Relaxed structures: BaLa2Se3

In BaLa2Se3, every Ba atom was replaced by Ca or Sr. Each began in the structure of BaLa2Se3, and the atoms and the lattice relaxed within its symmetry.

BaLa2Se3 (P-3m1), relaxed in LDA (VASP):
{"group": "P-3m1", "cell": {"a": 4.305, "c": 10.758}, "sites": [["Ba", "1a", 0, 0, 0], ["La", "2d", "1/3", "2/3", 0.3451], ["Se", "1b", 0, 0, 0.5], ["Se", "2d", "1/3", "2/3", 0.8147]]}

BaLa2Se3 (P-3m1), relaxed in MS0 (VASP):
{"group": "P-3m1", "cell": {"a": 4.408, "c": 10.93}, "sites": [["Ba", "1a", 0, 0, 0], ["La", "2d", "1/3", "2/3", 0.3497], ["Se", "1b", 0, 0, 0.5], ["Se", "2d", "1/3", "2/3", 0.8143]]}

BaLa2Se3 (P-3m1), relaxed in r2SCAN+SOC (our DFT code):
{"group": "P-3m1", "cell": {"a": 4.407, "c": 10.966}, "sites": [["Ba", "1a", 0, 0, 0], ["La", "2d", "1/3", "2/3", 0.3469], ["Se", "1b", 0, 0, 0.5], ["Se", "2d", "1/3", "2/3", 0.8144]]}

CaLa2Se3 (P-3m1), relaxed in LDA (VASP):
{"group": "P-3m1", "cell": {"a": 4.179, "c": 10.317}, "sites": [["Ca", "1a", 0, 0, 0], ["La", "2d", "1/3", "2/3", 0.3351], ["Se", "1b", 0, 0, 0.5], ["Se", "2d", "1/3", "2/3", 0.8427]]}

CaLa2Se3 (P-3m1), relaxed in MS0 (VASP):
{"group": "P-3m1", "cell": {"a": 4.279, "c": 10.529}, "sites": [["Ca", "1a", 0, 0, 0], ["La", "2d", "1/3", "2/3", 0.342], ["Se", "1b", 0, 0, 0.5], ["Se", "2d", "1/3", "2/3", 0.8397]]}

CaLa2Se3 (P-3m1), relaxed in r2SCAN+SOC (our DFT code):
{"group": "P-3m1", "cell": {"a": 4.274, "c": 10.533}, "sites": [["Ca", "1a", 0, 0, 0], ["La", "2d", "1/3", "2/3", 0.3383], ["Se", "1b", 0, 0, 0.5], ["Se", "2d", "1/3", "2/3", 0.8418]]}

CaLa2Se3 (P-3m1), relaxed in HSE06 (our DFT code):
{"group": "P-3m1", "cell": {"a": 4.27, "c": 10.484}, "sites": [["Ca", "1a", 0, 0, 0], ["La", "2d", "1/3", "2/3", 0.3414], ["Se", "1b", 0, 0, 0.5], ["Se", "2d", "1/3", "2/3", 0.8407]]}

SrLa2Se3 (P-3m1), relaxed in PBEsol (our DFT code):
{"group": "P-3m1", "cell": {"a": 4.284, "c": 10.563}, "sites": [["La", "2d", "1/3", "2/3", 0.3424], ["Se", "1b", 0, 0, 0.5], ["Se", "2d", "1/3", "2/3", 0.8288], ["Sr", "1a", 0, 0, 0]]}

SrLa2Se3 (P-3m1), relaxed in LDA (VASP):
{"group": "P-3m1", "cell": {"a": 4.252, "c": 10.484}, "sites": [["La", "2d", "1/3", "2/3", 0.3414], ["Se", "1b", 0, 0, 0.5], ["Se", "2d", "1/3", "2/3", 0.8294], ["Sr", "1a", 0, 0, 0]]}

SrLa2Se3 (P-3m1), relaxed in MS0 (VASP):
{"group": "P-3m1", "cell": {"a": 4.351, "c": 10.694}, "sites": [["La", "2d", "1/3", "2/3", 0.3474], ["Se", "1b", 0, 0, 0.5], ["Se", "2d", "1/3", "2/3", 0.8279], ["Sr", "1a", 0, 0, 0]]}

SrLa2Se3 (P-3m1), relaxed in r2SCAN+SOC (our DFT code):
{"group": "P-3m1", "cell": {"a": 4.349, "c": 10.698}, "sites": [["La", "2d", "1/3", "2/3", 0.3442], ["Se", "1b", 0, 0, 0.5], ["Se", "2d", "1/3", "2/3", 0.8294], ["Sr", "1a", 0, 0, 0]]}

SrLa2Se3 (P-3m1), relaxed in HSE06 (our DFT code):
{"group": "P-3m1", "cell": {"a": 4.337, "c": 10.66}, "sites": [["La", "2d", "1/3", "2/3", 0.3466], ["Se", "1b", 0, 0, 0.5], ["Se", "2d", "1/3", "2/3", 0.8288], ["Sr", "1a", 0, 0, 0]]}

CaLa2Se3 (P-3m1), held on the lattice of BaLa2Se3, relaxed in r2SCAN (our DFT code):
{"group": "P-3m1", "cell": {"a": 4.407, "c": 10.969}, "sites": [["Ca", "1a", 0, 0, 0], ["La", "2d", "1/3", "2/3", 0.3431], ["Se", "1b", 0, 0, 0.5], ["Se", "2d", "1/3", "2/3", 0.8381]]}

CaLa2Se3 (P-3m1), held on the lattice of BaLa2Se3, relaxed in PBEsol (our DFT code):
{"group": "P-3m1", "cell": {"a": 4.337, "c": 10.827}, "sites": [["Ca", "1a", 0, 0, 0], ["La", "2d", "1/3", "2/3", 0.3411], ["Se", "1b", 0, 0, 0.5], ["Se", "2d", "1/3", "2/3", 0.8373]]}

CaLa2Se3 (P-3m1), held on the lattice of BaLa2Se3, relaxed in LDA (VASP):
{"group": "P-3m1", "cell": {"a": 4.304, "c": 10.758}, "sites": [["Ca", "1a", 0, 0, 0], ["La", "2d", "1/3", "2/3", 0.3397], ["Se", "1b", 0, 0, 0.5], ["Se", "2d", "1/3", "2/3", 0.8383]]}

CaLa2Se3 (P-3m1), held on the lattice of BaLa2Se3, relaxed in MS0 (VASP):
{"group": "P-3m1", "cell": {"a": 4.408, "c": 10.928}, "sites": [["Ca", "1a", 0, 0, 0], ["La", "2d", "1/3", "2/3", 0.3463], ["Se", "1b", 0, 0, 0.5], ["Se", "2d", "1/3", "2/3", 0.8368]]}

CaLa2Se3 (P-3m1), held on the lattice of BaLa2Se3, relaxed in r2SCAN+SOC (our DFT code):
{"group": "P-3m1", "cell": {"a": 4.407, "c": 10.966}, "sites": [["Ca", "1a", 0, 0, 0], ["La", "2d", "1/3", "2/3", 0.3431], ["Se", "1b", 0, 0, 0.5], ["Se", "2d", "1/3", "2/3", 0.8381]]}

CaLa2Se3 (P-3m1), held on the lattice of BaLa2Se3, relaxed in HSE06 (our DFT code):
{"group": "P-3m1", "cell": {"a": 4.399, "c": 10.893}, "sites": [["Ca", "1a", 0, 0, 0], ["La", "2d", "1/3", "2/3", 0.3458], ["Se", "1b", 0, 0, 0.5], ["Se", "2d", "1/3", "2/3", 0.837]]}
